Mg23Eu6C (Fm-3m)

The starting structure is that of Mg23Sm6C (Fm-3m), with Sm replaced by Eu.

Method
VASP relaxed the atoms and the lattice in PBE+U, with PBE PAW potentials (C, Mg, Eu), a 520 eV cutoff, Gaussian smearing of 0.1 eV, U = 6 eV on Eu f and 3×3×3 k-points along the computed cell's own vectors. The spins are collinear and spin–orbit coupling is left out, so no moment has an orbital part. An atom's moment is the part within a sphere round it, so the atoms' moments needn't add up to the cell's. In a test, a search of spin orders like the one below ended with antiparallel spins for three in four known antiferromagnets, and with parallel ones for seven in eight ferromagnets.

Computing times, on virtual CPUs of a shared Intel Xeon server
Method | k-points | Work | Runs | Total CPU time
PBE+U (VASP) | 3×3×3 | 1 cell of 30 atoms, relaxed | 4 | 26 h
A total includes any relaxation, mostly from another method's geometry, and further runs for band edges, spin states, other properties or references, whose cells and meshes can differ.

The PBE+U formation energy is against the pure elements, each relaxed by the same method, and has no fitted corrections. In a test on known compounds, such values lay typically 0.05 eV per atom from measured enthalpies, and over 0.18 in one case of ten. It doesn't show whether the crystal is stable against other compounds.

Structure
The crystal is cubic (Fm-3m). Its 30-atom cell in fractional coordinates:
a, b, c = 10.404, 10.404, 10.404 Å; α, β, γ = 60°, 60°, 60°
C 0 0 0
Mg 0.8254 0.8254 0.5239
Mg 0.8254 0.5239 0.8254
Mg 0.5239 0.8254 0.8254
Mg 0.8254 0.8254 0.8254
Mg 0.1746 0.1746 0.4761
Mg 0.1746 0.4761 0.1746
Mg 0.4761 0.1746 0.1746
Mg 0.1746 0.1746 0.1746
Mg 0.6202 0.6202 0.1393
Mg 0.6202 0.1393 0.6202
Mg 0.1393 0.6202 0.6202
Mg 0.6202 0.6202 0.6202
Mg 0.3798 0.3798 0.8607
Mg 0.3798 0.8607 0.3798
Mg 0.8607 0.3798 0.3798
Mg 0.3798 0.3798 0.3798
Mg 0 0 0.5
Mg 0.5 0 0.5
Mg 0 0.5 0.5
Mg 0.5 0.5 0
Mg 0 0.5 0
Mg 0.5 0 0
Mg 0.5 0.5 0.5
Eu 0.8167 0.8167 0.1833
Eu 0.1833 0.8167 0.1833
Eu 0.8167 0.1833 0.1833
Eu 0.1833 0.1833 0.8167
Eu 0.8167 0.1833 0.8167
Eu 0.1833 0.8167 0.8167

Spin moments in μB, in the same order of atoms:
PBE+U: −0.16 0.01 0.01 0.01 0.01 0.01 0.01 0.01 0.01 0.00 0.00 0.00 0.00 0.00 0.00 0.00 0.00 0.00 0.00 0.00 0.00 0.00 0.00 −0.01 6.75 6.75 6.75 6.75 6.75 6.75

Results
Net spin moment of the 30-atom cell: PBE+U gives 43.68 μB
Formation energy: PBE+U gives −0.027 eV/atom
Volume: PBE+U gives 26.54 Å³ per atom

In PBE+U the state given has parallel spins, and no gap or one of under 0.1 eV. Its spins started with sizes of 7 μB on Eu. The crystal was first relaxed from a start with parallel spins, and two other patterns of signs were then tried at that geometry. The first state is the one given. The nearest other had antiparallel spins that don't cancel, with a net moment of 29.11 μB for this cell, and lay 2 meV per atom of Eu above it. So small a difference leaves the true order open. The relaxation kept the symmetry of the atoms and their starting spins. Any distortions of under 0.02 Å were then averaged out.